Relaxed structures from a DFT study of La on Mg's site in MgAl2O4 (Fd-3m)

They can include metastable forms and reference structures, such as a clean host or a free molecule. Learned potentials proposed many of the starting structures, and made any amorphous part.

A periodic cell (Al24LaMg11O48, charge +1), relaxed in r2SCAN:
84
Lattice="-8.0847 -4.0424 4.0424 -4.0424 4.0424 8.0847 -4.0424 8.0847 -4.0424" pbc="T T T"
Al -4.08 6.003 -1.987
O -6.003 6.137 -1.881
O -9.861 3.807 -0.251
O -4.181 6.133 -0.069
O -6.002 7.942 -0.069
Al -2.092 2.058 -0.038
Al -8.014 3.998 -0.037
Al -6.081 6.044 0.018
O -3.949 1.909 0.109
O -6.163 4.134 0.121
O -8.008 5.928 0.129
Mg -7.043 1.007 0.994
La -11.116 5.037 1.007
Mg -7.082 9.101 1.004
O -3.948 0.115 1.903
O -2.114 1.902 1.899
O -10.232 1.954 1.89
O -7.995 4.151 1.905
O -6.165 5.936 1.926
Al -4.046 2.026 2.023
Al -6.064 4.028 2.031
O -8.214 -0.062 2.088
Al -2.094 -0.034 2.057
O -5.956 2.124 2.137
O -4.153 3.919 2.136
Al -8.018 6.088 2.059
Al -10.07 8.148 2.052
O -8.157 8.014 2.156
O -12.374 3.806 2.262
O -9.868 6.297 2.254
Mg -5.041 -1.007 3.021
Mg -9.08 3.012 3.042
Mg -5.055 7.075 3.03
O -8.322 -1.779 3.8
O -10.035 -0.062 3.908
O -4.152 2.127 3.932
O -5.952 3.925 3.936
Al -8.115 0.068 4.007
Al -6.055 2.017 4.036
Al -4.05 4.037 4.037
O -8.156 6.194 3.967
O -9.966 8.014 3.965
Al -8.072 8.105 4.049
Al -12.159 3.999 4.109
O -10.217 4.151 4.127
O -11.994 5.929 4.115
Al -10.063 6.089 4.104
O -6.17 8.198 4.144
O -6.179 0.086 4.161
O -7.963 1.92 4.159
O -7.96 10.041 4.162
Mg -11.118 9.101 5.04
Mg -11.128 1.008 5.078
Mg -7.072 5.038 5.051
O -7.961 0.086 5.943
O -6.176 1.919 5.947
O -12.001 4.134 5.959
O -3.92 4.163 5.966
O -10.197 5.936 5.957
Al -12.106 6.044 6.041
O -7.978 8.198 5.952
Al -8.086 2.017 6.067
Al -10.092 4.027 6.058
O -14.004 6.137 6.119
O -5.988 6.2 6.134
O -12.192 7.942 6.12
O -9.985 2.124 6.166
O -8.186 3.926 6.171
Mg -9.101 -1.006 7.081
Mg -5.065 3.028 7.057
Mg -9.093 7.074 7.068
O -12.191 6.133 7.942
O -8.19 2.128 7.97
O -9.985 3.919 7.969
Al -14.109 6.003 8.042
Al -10.099 2.026 8.076
Al -8.085 4.037 8.073
O -10.22 0.115 8.174
O -12.013 1.908 8.173
O -6.155 4.163 8.202
Al -10.066 -0.034 10.029
O -10.224 1.901 10.007
Al -12.16 2.059 10.03
Al -14.158 4.067 10.092

A periodic cell (Al24LaMg11O48, charge -1), relaxed in r2SCAN:
84
Lattice="-8.0847 -4.0424 4.0424 -4.0424 4.0424 8.0847 -4.0424 8.0847 -4.0424" pbc="T T T"
Al -4.085 6.003 -1.993
O -6.007 6.127 -1.881
O -9.859 3.795 -0.259
O -4.186 6.126 -0.066
O -6.007 7.938 -0.063
Al -2.099 2.053 -0.038
Al -8.022 3.999 -0.036
Al -6.082 6.042 0.016
O -3.964 1.903 0.106
O -6.165 4.13 0.121
O -7.99 5.926 0.129
Mg -7.048 1.004 0.998
La -11.127 5.051 1.001
Mg -7.094 9.105 0.997
O -3.967 0.103 1.906
O -10.238 1.931 1.89
O -2.151 1.898 1.9
O -7.982 4.147 1.905
O -6.168 5.933 1.927
Al -4.06 2.018 2.023
Al -6.07 4.026 2.028
O -8.226 -0.062 2.079
Al -2.102 -0.038 2.057
O -5.963 2.127 2.132
O -4.167 3.921 2.131
Al -8.027 6.087 2.057
O -8.16 8.013 2.155
O -12.386 3.796 2.269
O -9.864 6.298 2.264
Mg -5.066 -1.028 3.036
Mg -9.103 3.022 3.025
Mg -5.062 7.072 3.027
O -8.343 -1.775 3.785
O -10.049 -0.062 3.901
O -4.166 2.129 3.926
O -5.957 3.927 3.928
Al -8.123 0.065 4.004
Al -6.066 2.022 4.036
Al -4.052 4.031 4.029
O -8.157 6.192 3.971
O -9.973 8.013 3.968
Al -8.081 8.099 4.047
Al -12.164 3.999 4.105
O -10.223 4.147 4.147
O -11.998 5.926 4.138
Al -10.071 6.087 4.101
O -6.177 8.189 4.142
O -6.188 0.109 4.158
O -7.977 1.93 4.151
O -7.97 10.015 4.158
Mg -7.078 5.03 5.049
Mg -11.131 9.105 5.035
Mg -11.13 1.004 5.08
O -7.97 0.109 5.94
O -6.18 1.929 5.948
O -3.928 4.157 5.941
O -12.007 4.129 5.963
O -10.201 5.933 5.96
Al -12.111 6.041 6.045
Al -6.081 8.102 6.047
O -7.985 8.19 5.951
Al -6.036 0.061 6.092
Al -8.092 2.022 6.062
Al -10.1 4.027 6.058
O -14.009 6.128 6.121
O -6.003 6.2 6.124
O -12.191 7.938 6.122
O -9.995 2.127 6.165
O -8.199 3.927 6.171
Mg -9.092 -1.029 7.061
Mg -5.06 3.037 7.068
Mg -9.1 7.072 7.066
O -12.195 6.127 7.941
O -8.202 2.129 7.962
O -9.997 3.921 7.961
Al -14.121 6.002 8.044
Al -10.105 2.018 8.068
Al -8.099 4.031 8.076
O -10.222 0.103 8.16
O -12.022 1.903 8.163
O -6.187 4.158 8.201
Al -10.071 -0.037 10.025
O -10.228 1.898 9.977
Al -12.166 2.053 10.029

A periodic cell (Al24LaMg11O48, atomic moments summing to 0.5 μB), relaxed in r2SCAN:
84
Lattice="-8.0847 -4.0424 4.0424 -4.0424 4.0424 8.0847 -4.0424 8.0847 -4.0424" pbc="T T T"
Al -4.076 6.005 -1.987
Al -6.132 8.05 -1.983
O -6 6.132 -1.882
O -9.852 3.803 -0.255
O -4.175 6.129 -0.064
O -5.997 7.943 -0.063
Al -2.087 2.056 -0.037
Al -8.014 4 -0.035
Al -6.073 6.045 0.016
O -3.95 1.908 0.107
O -6.157 4.133 0.122
O -7.986 5.929 0.128
Mg -7.036 1.006 0.996
La -11.11 5.048 1.004
Mg -7.081 9.104 1.001
O -3.952 0.107 1.906
O -10.229 1.937 1.89
O -2.129 1.901 1.9
O -7.978 4.149 1.907
O -6.157 5.937 1.927
Al -4.045 2.021 2.023
Al -6.06 4.029 2.03
O -8.21 -0.061 2.082
O -5.951 2.127 2.135
O -4.153 3.921 2.134
Al -8.015 6.088 2.057
Al -10.066 8.148 2.05
O -8.15 8.016 2.158
O -12.374 3.8 2.267
O -9.854 6.303 2.262
Mg -5.049 -1.021 3.032
Mg -9.088 3.019 3.029
Mg -5.051 7.077 3.029
O -8.328 -1.773 3.789
O -10.035 -0.061 3.907
O -4.151 2.13 3.929
O -5.946 3.928 3.933
Al -8.111 0.067 4.005
Al -6.053 2.021 4.038
Al -4.041 4.035 4.033
O -8.147 6.196 3.97
O -9.96 8.015 3.967
Al -12.153 4 4.105
O -10.211 4.148 4.139
O -11.989 5.929 4.132
Al -10.06 6.088 4.102
Al -8.067 8.104 4.05
O -6.164 8.198 4.146
O -6.175 0.103 4.158
O -7.964 1.928 4.153
O -7.955 10.026 4.162
Mg -7.068 5.035 5.05
Mg -11.117 9.104 5.036
Mg -11.121 1.006 5.081
O -7.958 0.103 5.942
O -6.167 1.928 5.95
O -11.996 4.133 5.961
O -3.916 4.16 5.951
O -10.191 5.936 5.96
Al -12.102 6.045 6.046
Al -14.102 8.05 5.987
O -7.972 8.195 5.954
Al -8.079 2.022 6.063
Al -10.087 4.029 6.057
O -14 6.132 6.118
O -5.989 6.199 6.128
O -12.181 7.943 6.121
O -9.982 2.127 6.167
O -8.185 3.927 6.171
Mg -9.085 -1.02 7.068
Mg -5.05 3.036 7.068
Mg -9.089 7.076 7.067
O -12.181 6.129 7.943
O -8.189 2.13 7.965
O -9.983 3.92 7.964
Al -14.104 6.008 8.042
Al -10.095 2.021 8.072
Al -8.084 4.036 8.076
O -10.21 0.107 8.166
O -12.011 1.907 8.167
O -6.166 4.161 8.203
O -10.217 1.901 9.988
Al -12.154 2.057 10.03
Al -14.152 4.062 10.093

A periodic cell (Al52LaMg25O104, charge +1), relaxed in r2SCAN:
182
Lattice="12.1271 4.0424 0 4.0424 0 12.1271 0 -12.1271 4.0424" pbc="T T T"
Mg 9.066 0.994 1.006
O 1.902 -2.108 1.904
O 9.977 -2.107 1.898
O 4.128 0.126 1.899
O 12.239 0.096 1.912
Al 2.029 -4.043 2.028
Al 8.069 -2.011 2.013
Al 6.06 -0.003 2.03
O 3.934 -4.146 2.133
O 6.156 -1.905 2.131
O 7.957 -0.11 2.137
Al 12.089 1.95 2.062
O 10.168 2.084 2.157
Mg 7.072 -5.04 3.021
Mg 11.095 -1.007 3.032
Mg 3.055 -1.029 3.052
O 11.888 -5.823 3.802
O 6.171 -8.195 3.927
O 3.934 -5.955 3.929
O 2.136 -4.148 3.93
O 10.168 -4.103 3.904
O 7.957 -1.907 3.928
O 6.156 -0.111 3.934
Al 8.081 -8.09 4.033
Al 2.03 -6.058 4.033
Al 10.03 -6.023 4.001
Al 4.048 -4.046 4.048
Al 12.089 -3.965 4.001
Al 6.06 -2.024 4.045
O 11.992 2.084 3.981
O 8.176 -6.176 4.15
O 12.241 -2.11 4.15
Al 8.068 -0.005 4.052
O 1.906 0.12 4.132
Al 10.078 1.997 4.069
O 4.131 -10.221 4.161
O 1.903 -7.992 4.159
O 10.017 -7.965 4.16
O 5.954 -3.936 4.153
O 4.157 -2.141 4.163
O 9.977 0.094 4.166
O 8.173 1.9 4.172
Mg 5.077 -7.051 5.044
La 1.011 -11.116 5.056
Mg 9.073 -3.009 5.056
Mg 5.072 1.009 5.081
Mg 13.146 0.989 5.073
O 8.177 -7.975 5.949
O 1.914 -6.154 5.948
O 10.019 -6.186 5.939
O 12.252 -3.953 5.938
O 5.971 -10.212 5.951
O 4.155 -3.937 5.958
O 5.955 -2.136 5.957
O 8.183 0.102 5.964
O 9.981 1.897 5.974
Al 4.116 -10.063 6.101
Al 10.032 -8.124 6.101
Al 2.063 -8.009 6.101
Al 8.083 -6.057 6.067
Al 6.069 -4.045 6.063
Al 4.047 -2.028 6.069
Al 12.123 -2.017 6.068
Al 2.03 -0.007 6.066
Al 10.099 -0.01 6.069
Al 8.077 2.017 6.079
O 3.982 -8.144 6.199
O 6.184 -5.949 6.176
O 7.984 -4.156 6.167
O 2.134 -1.91 6.169
O 10.222 -1.921 6.17
O 3.931 -0.114 6.172
O 12.015 -0.118 6.176
O 2.26 -9.865 6.299
O 11.89 -8.321 6.301
Mg 7.073 -9.093 7.096
Mg 3.041 -5.049 7.084
Mg 11.104 -5.038 7.087
Mg 7.077 -1.024 7.076
O 3.982 -9.967 8.022
O 10.168 -8.22 8.022
O 2.158 -8.146 8.021
O 7.987 -5.954 7.968
O 6.186 -4.154 7.967
O 3.931 -1.909 7.978
O 12.023 -1.918 7.968
O 10.223 -0.12 7.97
Al 4.069 -8.055 8.112
Al 6.076 -6.055 8.091
Al 8.093 -4.045 8.077
Al 10.113 -2.026 8.079
Al 4.035 -0.005 8.081
Al 12.128 -0.002 8.08
Al 14.143 2.019 8.078
Al 2.063 -10.066 8.157
Al 12.09 -8.124 8.158
O 5.973 -7.959 8.214
O 4.169 -6.151 8.21
O 12.252 -6.187 8.171
O 9.999 -3.933 8.191
O 8.208 -2.142 8.178
O 5.949 0.113 8.179
O 14.038 0.113 8.189
O 12.233 1.911 8.188
Mg 9.075 -7.068 9.117
Mg 5.052 -3.05 9.072
Mg 13.135 -3.007 9.116
Mg 9.118 1.015 9.074
O 4.165 -7.952 10.016
O 12.242 -7.975 10.012
O 5.964 -6.16 10.007
O 14.041 -6.175 10.013
O 8.207 -3.946 9.983
O 10.012 -2.141 9.982
Al 6.101 -0.036 10.033
O 4.16 0.122 10.016
O 12.234 0.112 9.989
O 14.028 1.911 9.983
Al 6.071 -8.072 10.122
Al 12.123 -6.057 10.107
Al 4.05 -6.045 10.113
Al 10.111 -4.047 10.098
Al 8.109 -2.043 10.081
Al 14.146 0.007 10.1
Al 12.122 2.02 10.097
O 6.175 -9.987 10.234
O 7.973 -8.195 10.233
O 10.222 -5.957 10.206
O 12.02 -4.156 10.203
O 3.932 -4.132 10.219
O 6.198 -1.954 10.17
O 14.262 -1.891 10.217
O 8.021 -0.131 10.17
O 10.213 2.136 10.214
Mg 3.031 -9.071 11.117
Mg 11.106 -9.103 11.117
Mg 7.09 -5.048 11.114
Mg 11.115 -1.01 11.1
Mg 15.139 3.012 11.096
O 6.299 -0.233 11.89
O 7.971 -9.993 12.033
O 6.176 -8.19 12.034
O 14.26 -8.197 12.018
O 3.926 -5.932 12.015
O 12.015 -5.948 12.006
O 10.22 -4.157 12.004
O 8.021 -1.954 11.992
O 14.256 -0.089 12.014
O 12.019 2.135 12.01
Al 6.069 -10.094 12.131
Al 8.09 -8.079 12.13
Al 10.111 -6.062 12.121
Al 4.033 -4.036 12.121
Al 12.121 -4.033 12.114
Al 6.103 -2.09 12.09
Al 14.139 -2.002 12.12
Al 8.157 -0.034 12.088
O 4.151 -10.215 12.219
O 10.002 -7.972 12.236
O 8.202 -6.167 12.236
O 5.954 -3.945 12.242
O 14.026 -3.91 12.218
O 12.226 -2.118 12.226
O 10.012 0.118 12.237
O 4.164 -2.104 12.251
Mg 13.118 -7.079 13.113
Mg 5.057 -7.043 13.118
Mg 9.116 -3.052 13.139
O 8.206 -7.961 14.034
O 10.002 -6.167 14.035
O 12.217 -3.915 14.02
O 5.939 -10.225 14.062
Al 4.001 -10.064 14.073
Al 10.112 -8.077 14.143
Al 8.093 -6.055 14.144
Al 14.121 -4.011 14.121
O 3.907 -8.144 14.209
O 14.21 -5.925 14.209
O 12.021 -8.194 14.257
O 6.179 -5.952 14.259
Mg 7.094 -9.073 15.136
Al 10.109 -10.096 16.161

A periodic cell (Al24LaMg11O48, charge +1), relaxed in HSE06:
84
Lattice="-8.0847 -4.0424 4.0424 -4.0424 4.0424 8.0847 -4.0424 8.0847 -4.0424" pbc="T T T"
Al -4.08 6.003 -1.987
O -6.002 6.139 -1.883
O -9.867 3.812 -0.245
O -4.182 6.134 -0.071
O -6 7.944 -0.072
Al -2.089 2.059 -0.038
Al -8.014 3.999 -0.036
Al -6.081 6.047 0.015
O -3.946 1.91 0.108
O -6.164 4.136 0.122
O -8.007 5.927 0.129
Mg -7.044 1.008 0.994
La -11.115 5.036 1.008
Mg -7.083 9.101 1.004
O -3.945 0.117 1.9
O -2.112 1.902 1.899
O -10.233 1.954 1.89
O -7.996 4.151 1.904
O -6.167 5.935 1.923
Al -10.114 0.025 2.009
Al -4.043 2.028 2.022
Al -6.066 4.027 2.032
O -8.214 -0.063 2.09
Al -2.092 -0.033 2.055
O -5.953 2.124 2.137
O -4.155 3.92 2.139
Al -8.019 6.088 2.059
Al -10.071 8.145 2.051
O -9.875 6.289 2.248
O -8.16 8.013 2.155
O -12.367 3.812 2.255
Mg -5.036 -1.005 3.019
Mg -9.079 3.009 3.044
Mg -5.056 7.076 3.029
O -8.313 -1.788 3.809
O -10.033 -0.063 3.909
O -4.154 2.13 3.93
O -5.952 3.922 3.936
Al -8.114 0.065 4.008
Al -6.056 2.014 4.036
Al -4.051 4.038 4.04
O -8.157 6.194 3.965
O -9.967 8.012 3.962
Al -8.075 8.105 4.047
Al -12.158 3.998 4.108
O -10.218 4.151 4.127
O -11.993 5.927 4.115
Al -10.063 6.088 4.103
O -6.172 8.2 4.146
O -6.178 0.083 4.16
O -7.962 1.916 4.16
O -7.96 10.04 4.162
Mg -11.119 9.101 5.039
Mg -11.129 1.008 5.078
Mg -7.072 5.039 5.05
O -7.962 0.083 5.944
O -6.176 1.915 5.946
O -12 4.136 5.958
O -3.921 4.164 5.969
O -10.199 5.935 5.956
Al -12.108 6.047 6.041
O -7.976 8.2 5.95
Al -8.086 2.014 6.067
Al -10.091 4.027 6.056
O -14.005 6.139 6.121
O -5.987 6.201 6.135
O -12.194 7.944 6.122
O -9.985 2.124 6.17
O -8.186 3.922 6.17
Mg -9.104 -1.005 7.086
Mg -5.067 3.024 7.056
Mg -9.093 7.076 7.066
O -12.193 6.134 7.94
O -8.192 2.129 7.969
O -9.983 3.92 7.967
Al -14.11 6.003 8.042
Al -10.1 2.028 8.079
Al -8.082 4.038 8.071
O -10.222 0.118 8.177
O -12.014 1.91 8.176
O -6.153 4.164 8.201
Al -10.067 -0.033 10.03
O -10.223 1.902 10.01
Al -12.16 2.059 10.033

A periodic cell (Al24LaMg11O48, charge -1), relaxed in HSE06:
84
Lattice="-8.0847 -4.0424 4.0424 -4.0424 4.0424 8.0847 -4.0424 8.0847 -4.0424" pbc="T T T"
Al -4.083 6.004 -1.994
O -6.003 6.131 -1.883
O -9.87 3.807 -0.247
O -4.186 6.129 -0.069
O -6.001 7.94 -0.067
Al -2.101 2.051 -0.036
Al -8.023 4.001 -0.034
Al -6.082 6.044 0.014
O -3.966 1.905 0.104
O -6.165 4.131 0.122
O -7.987 5.926 0.129
Mg -7.05 1.002 0.999
La -11.128 5.054 1.001
Mg -7.094 9.105 0.996
O -3.967 0.105 1.903
O -10.238 1.93 1.89
O -2.153 1.9 1.9
O -7.982 4.144 1.907
O -6.168 5.932 1.926
Al -4.059 2.019 2.022
Al -6.072 4.026 2.029
O -8.227 -0.066 2.084
Al -2.103 -0.035 2.055
O -5.961 2.128 2.131
O -4.169 3.922 2.132
Al -8.026 6.085 2.054
O -8.163 8.008 2.156
O -12.374 3.807 2.258
O -9.872 6.286 2.256
Mg -5.063 -1.028 3.034
Mg -9.1 3.016 3.028
Mg -5.063 7.074 3.027
O -8.335 -1.788 3.793
O -10.044 -0.066 3.901
O -4.166 2.132 3.925
O -5.959 3.925 3.928
Al -8.12 0.063 4.008
Al -6.065 2.02 4.036
Al -4.052 4.032 4.031
O -8.16 6.193 3.968
O -9.972 8.008 3.965
Al -8.082 8.1 4.046
Al -12.162 4.001 4.105
O -10.221 4.144 4.146
O -11.999 5.926 4.141
Al -10.074 6.084 4.102
O -6.178 8.191 4.144
O -6.186 0.109 4.156
O -7.975 1.928 4.153
O -7.969 10.014 4.159
Mg -7.078 5.031 5.05
Mg -11.132 9.105 5.034
Mg -11.128 1.002 5.078
O -7.972 0.109 5.942
O -6.181 1.927 5.947
O -3.93 4.156 5.941
O -7.984 8.191 5.95
O -12.006 4.131 5.962
O -10.202 5.932 5.96
Al -12.114 6.044 6.045
Al -6.08 8.103 6.048
Al -6.038 0.059 6.09
Al -8.092 2.02 6.063
Al -10.099 4.026 6.056
O -14.011 6.131 6.125
O -6.001 6.201 6.127
O -12.194 7.94 6.127
O -9.996 2.128 6.166
O -8.2 3.925 6.169
Mg -9.094 -1.028 7.065
Mg -5.061 3.032 7.067
Mg -9.101 7.074 7.065
O -12.197 6.129 7.942
O -8.203 2.132 7.962
O -9.996 3.922 7.959
Al -14.122 6.004 8.044
Al -10.106 2.019 8.069
Al -8.097 4.032 8.075
O -10.224 0.105 8.161
O -12.023 1.905 8.162
O -6.186 4.157 8.198
Al -10.073 -0.035 10.025
O -10.227 1.899 9.975
Al -12.164 2.051 10.027

A periodic cell (Al24LaMg11O48, net moment 1 μB), relaxed in HSE06:
84
Lattice="-8.0847 -4.0424 4.0424 -4.0424 4.0424 8.0847 -4.0424 8.0847 -4.0424" pbc="T T T"
Al -4.073 6.005 -1.991
O -5.994 6.136 -1.882
O -9.86 3.81 -0.245
O -4.176 6.132 -0.069
O -5.993 7.943 -0.069
Al -2.087 2.056 -0.036
Al -8.012 4.002 -0.035
Al -6.073 6.047 0.015
O -3.949 1.908 0.107
O -6.157 4.134 0.123
O -7.984 5.929 0.13
Mg -7.039 1.006 0.997
La -11.111 5.045 1.003
Mg -7.08 9.105 1
O -3.95 0.11 1.904
O -10.226 1.94 1.892
O -2.13 1.902 1.901
O -7.978 4.149 1.907
O -6.158 5.935 1.926
Al -4.044 2.023 2.023
Al -6.061 4.028 2.03
Al -10.068 8.146 2.05
O -8.212 -0.064 2.086
Al -2.09 -0.033 2.056
O -5.949 2.128 2.135
O -4.154 3.922 2.136
Al -8.014 6.088 2.057
O -8.153 8.013 2.155
O -12.363 3.809 2.258
O -9.863 6.29 2.254
Mg -5.045 -1.019 3.03
Mg -9.083 3.016 3.035
Mg -5.051 7.077 3.028
O -8.318 -1.785 3.799
O -10.031 -0.063 3.905
O -4.153 2.132 3.928
O -5.947 3.925 3.932
Al -8.109 0.066 4.009
Al -6.053 2.019 4.037
Al -4.043 4.036 4.036
O -8.149 6.195 3.968
O -9.962 8.013 3.965
Al -8.071 8.103 4.047
Al -12.152 4.002 4.107
O -10.211 4.149 4.139
O -11.988 5.928 4.133
Al -10.06 6.088 4.103
O -6.167 8.197 4.145
O -6.174 0.102 4.158
O -7.962 1.925 4.156
O -7.957 10.024 4.161
Mg -11.118 9.105 5.037
Mg -11.121 1.006 5.079
Mg -7.067 5.035 5.05
O -7.959 0.101 5.944
O -6.17 1.925 5.948
O -11.995 4.134 5.962
O -3.917 4.161 5.952
O -10.191 5.935 5.959
Al -12.103 6.047 6.045
O -7.973 8.196 5.951
Al -8.08 2.018 6.065
Al -10.087 4.028 6.057
O -14 6.136 6.123
O -5.987 6.202 6.131
O -12.186 7.943 6.125
O -9.983 2.128 6.168
O -8.185 3.925 6.17
Mg -9.088 -1.019 7.073
Mg -5.053 3.031 7.064
Mg -9.089 7.077 7.066
O -12.186 6.132 7.942
O -8.189 2.132 7.965
O -9.981 3.922 7.963
Al -14.108 6.006 8.044
Al -10.094 2.023 8.073
Al -8.082 4.035 8.075
O -10.214 0.11 8.168
O -12.011 1.908 8.168
O -6.165 4.161 8.199
Al -10.062 -0.033 10.029
O -10.217 1.902 9.987
Al -12.153 2.056 10.03
Al -14.153 4.065 10.092

A periodic cell (Al24LaMg11O48, charge +1), relaxed in DD-RSH-CAM:
84
Lattice="-8.0847 -4.0424 4.0424 -4.0424 4.0424 8.0847 -4.0424 8.0847 -4.0424" pbc="T T T"
Al -4.081 6.004 -1.987
O -5.999 6.141 -1.879
O -9.864 3.809 -0.248
O -4.187 6.137 -0.073
O -5.998 7.94 -0.075
Al -2.089 2.059 -0.039
Al -8.015 3.998 -0.037
Al -6.082 6.047 0.015
O -3.941 1.907 0.111
O -6.171 4.139 0.125
O -8.004 5.924 0.132
Mg -7.046 1.008 0.993
La -11.115 5.037 1.008
Mg -7.081 9.1 1.005
O -3.939 0.12 1.897
O -2.115 1.899 1.896
O -10.235 1.951 1.887
O -7.993 4.153 1.902
O -6.173 5.932 1.92
Al -10.114 0.025 2.008
Al -4.043 2.028 2.022
Al -6.066 4.027 2.032
O -8.218 -0.066 2.092
Al -2.091 -0.034 2.056
O -5.949 2.128 2.14
O -4.158 3.917 2.143
Al -8.02 6.089 2.06
Al -10.07 8.144 2.052
O -8.163 8.011 2.16
O -12.37 3.809 2.258
O -9.871 6.293 2.251
Mg -5.034 -1.003 3.017
Mg -9.077 3.008 3.045
Mg -5.056 7.076 3.029
O -8.316 -1.785 3.806
O -10.03 -0.066 3.904
O -4.157 2.132 3.927
O -5.948 3.919 3.932
Al -8.115 0.064 4.007
Al -6.056 2.014 4.036
Al -4.051 4.038 4.04
O -8.16 6.199 3.963
O -9.963 8.01 3.96
Al -8.074 8.105 4.048
Al -12.159 3.998 4.107
O -10.22 4.153 4.13
O -11.99 5.924 4.118
Al -10.062 6.089 4.103
O -6.175 8.207 4.149
O -6.181 0.086 4.163
O -7.96 1.909 4.163
O -7.957 10.038 4.165
Mg -11.117 9.1 5.041
Mg -11.129 1.008 5.076
Mg -7.072 5.041 5.05
O -7.959 0.086 5.941
O -6.18 1.91 5.943
O -10.202 5.932 5.949
O -7.973 8.207 5.947
O -11.997 4.139 5.951
O -3.918 4.166 5.966
Al -12.107 6.047 6.04
Al -8.086 2.014 6.067
Al -10.091 4.027 6.056
O -14.001 6.141 6.123
O -5.985 6.206 6.137
O -12.197 7.94 6.124
O -9.982 2.128 6.174
O -8.19 3.919 6.174
Mg -9.105 -1.003 7.088
Mg -5.068 3.022 7.054
Mg -9.093 7.076 7.066
O -12.196 6.137 7.935
O -8.195 2.132 7.965
O -9.98 3.917 7.964
Al -14.109 6.004 8.042
Al -10.1 2.027 8.079
Al -8.082 4.037 8.072
O -10.225 0.121 8.183
O -12.011 1.907 8.182
O -6.157 4.167 8.203
Al -10.066 -0.034 10.031
O -10.226 1.899 10.007
Al -12.161 2.059 10.034

A periodic cell (Al24LaMg11O48, net moment 1 μB), relaxed in DD-RSH-CAM:
84
Lattice="-8.0847 -4.0424 4.0424 -4.0424 4.0424 8.0847 -4.0424 8.0847 -4.0424" pbc="T T T"
Al -4.081 6.002 -1.989
O -5.996 6.139 -1.878
O -9.858 3.804 -0.252
O -4.187 6.135 -0.072
O -5.995 7.937 -0.072
Al -2.093 2.059 -0.04
Al -8.011 3.999 -0.037
Al -6.081 6.045 0.016
O -3.947 1.906 0.109
O -6.165 4.136 0.126
O -7.992 5.923 0.134
Mg -7.045 1.006 0.995
La -11.121 5.056 1
Mg -7.083 9.102 1.001
O -3.948 0.115 1.898
O -10.235 1.943 1.887
O -2.131 1.899 1.896
O -7.985 4.151 1.903
O -6.169 5.931 1.923
Al -10.114 0.025 2.008
Al -4.046 2.024 2.023
Al -6.066 4.027 2.031
O -8.221 -0.065 2.09
Al -2.098 -0.035 2.057
O -5.949 2.13 2.138
O -4.163 3.919 2.141
Al -8.015 6.089 2.06
Al -10.07 8.148 2.052
O -8.16 8.009 2.16
O -12.374 3.804 2.264
O -9.862 6.293 2.26
Mg -5.043 -1.014 3.024
Mg -9.082 3.01 3.04
Mg -5.056 7.075 3.029
O -8.326 -1.782 3.795
O -10.032 -0.065 3.901
O -4.16 2.135 3.925
O -5.949 3.919 3.929
Al -8.115 0.066 4.007
Al -6.056 2.015 4.037
Al -4.049 4.035 4.038
O -8.157 6.2 3.965
O -9.961 8.009 3.961
Al -8.075 8.106 4.047
Al -12.159 3.999 4.111
O -10.219 4.151 4.137
O -11.988 5.923 4.13
Al -10.062 6.089 4.107
O -6.175 8.202 4.149
O -6.182 0.097 4.162
O -7.962 1.916 4.16
O -7.957 10.028 4.165
Mg -11.121 9.102 5.039
Mg -11.126 1.006 5.077
Mg -7.071 5.037 5.051
O -7.959 0.097 5.94
O -6.178 1.917 5.944
O -7.973 8.202 5.947
O -11.996 4.136 5.956
O -3.919 4.166 5.955
O -10.198 5.931 5.953
Al -12.106 6.045 6.041
Al -8.085 2.015 6.066
Al -10.091 4.027 6.055
O -13.999 6.139 6.126
O -5.989 6.208 6.133
O -12.194 7.937 6.127
O -9.983 2.13 6.173
O -8.193 3.919 6.173
Mg -9.098 -1.014 7.078
Mg -5.063 3.026 7.059
Mg -9.093 7.075 7.066
O -12.194 6.135 7.935
O -8.197 2.135 7.962
O -9.981 3.919 7.959
Al -14.111 6.002 8.041
Al -10.099 2.024 8.076
Al -8.084 4.035 8.073
O -10.224 0.115 8.174
O -12.013 1.906 8.175
O -6.167 4.166 8.203
Al -10.065 -0.035 10.024
O -10.226 1.899 9.991
Al -12.162 2.059 10.028
